Relaxed structures: Ga2O3

Biaxial strain was applied to Ga2O3 in the (0001) plane. Positive strain is tensile. The atoms and the rest of the lattice relaxed, so that the only stress is the imposed one.

Ga2O3 (R-3c), -2% biaxial strain in the (0001) plane, relaxed in PBEsol (VASP):
{"group": "R-3c", "cell": {"a": 4.906, "c": 13.67}, "sites": [["Ga", "12c", 0, 0, 0.1455], ["O", "18e", 0, 0.3035, 0.25]]}

Ga2O3 (R-3c), -1% biaxial strain in the (0001) plane, relaxed in PBEsol (VASP):
{"group": "R-3c", "cell": {"a": 4.956, "c": 13.564}, "sites": [["Ga", "12c", 0, 0, 0.1448], ["O", "18e", 0, 0.3031, 0.25]]}

Ga2O3 (R-3c), +1% biaxial strain in the (0001) plane, relaxed in PBEsol (VASP):
{"group": "R-3c", "cell": {"a": 5.056, "c": 13.358}, "sites": [["Ga", "12c", 0, 0, 0.1435], ["O", "18e", 0, 0.3026, 0.25]]}

Ga2O3 (R-3c), +2% biaxial strain in the (0001) plane, relaxed in PBEsol (VASP):
{"group": "R-3c", "cell": {"a": 5.106, "c": 13.26}, "sites": [["Ga", "12c", 0, 0, 0.1429], ["O", "18e", 0, 0.3025, 0.75]]}

Ga2O3 (R-3c), +2% biaxial strain in the (0001) plane, other dimensions held, relaxed in PBEsol (VASP):
{"group": "R-3c", "cell": {"a": 5.106, "c": 13.459}, "sites": [["Ga", "12c", 0, 0, 0.1435], ["O", "18e", 0, 0.3026, 0.75]]}
